Ti4InSn (P-6m2)

This crystal was modelled from Ti4GaSn (P-6m2) by replacing Ga by In.

The geometry is from r2SCAN (VASP, 450 eV cutoff) under symmetry constraints. Values from PBEsol (VASP), the machine-learned potential SevenNet-0 and LAK (VASP) follow a separate relaxation.

Computing times, on virtual CPUs of a shared Intel Xeon server
Method | k-points | One run
r2SCAN (VASP) | 10×10×7 | 3.9 min on 1 CPU
PBEsol (VASP) | 10×10×7 | 82 s on 1 CPU
LAK (VASP) | 10×10×7 | 5.9 min on 1 CPU
SevenNet-0 | n/a | under 1 s on 1 CPU
One run is the wall time to compute the 6-atom cell from scratch, at fixed geometry with those k-points, plus any analysis of its bands, orbitals and charges, which differs between methods.

Optical values are for the mean permittivity over polarisations, from direct transitions, broadened by 0.1 eV or more, and lack excitons, local fields and phonons. They have a k-mesh of their own (16×16×12), which can leave them a few per cent off. Free electrons have Gaussian fillings of 0.2 eV here, and an assumed damping of 0.1 eV. In tests on known metals, the reflectance of orange or red light was typically 5 points off, but up to 30 in coloured ones such as copper and gold. In tests on known crystals, the index and extinction at 193 nm were typically 0.1 off, and at times 0.6. The density of states is a broadened average over interpolated bands, and can be 20% or more from the value at the Fermi level itself.

The crystal is hexagonal (P-6m2). Its primitive cell in POSCAR format:
Ti4InSn
1.0
-2.365 4.0964 0
-2.365 -4.0964 0
0 0 5.6652
Ti In Sn
4 1 1
Direct
0 0 0
0.3333 0.6667 0.5
0.6667 0.3333 0.2477
0.6667 0.3333 0.7523
0 0 0.5
0.3333 0.6667 0

Property | Method and value
Formation energy (eV/atom) | r2SCAN gives −0.294, PBEsol gives −0.290, SevenNet-0 gives −0.276, LAK gives −0.194
Volume per atom (Å³) | r2SCAN gives 18.30, PBEsol gives 17.77, SevenNet-0 gives 18.56, LAK gives 19.02
Reflectance at 589 nm (%) | r2SCAN gives 55.0, PBEsol gives 56.7
Refractive index at 589 nm | r2SCAN gives 3.32, PBEsol gives 3.10
Extinction coefficient at 193 nm | r2SCAN gives 2.35, PBEsol gives 2.34
Bulk modulus (GPa) | SevenNet-0 gives 116
Density of states at E_F (states/eV per atom) | r2SCAN gives 0.94, PBEsol gives 1.07, LAK gives 0.89

It has no band gap in r2SCAN, and the states at the Fermi level are mainly Ti d.

At 0 K, SevenNet-0 finds no imaginary vibration in a supercell of 48 atoms.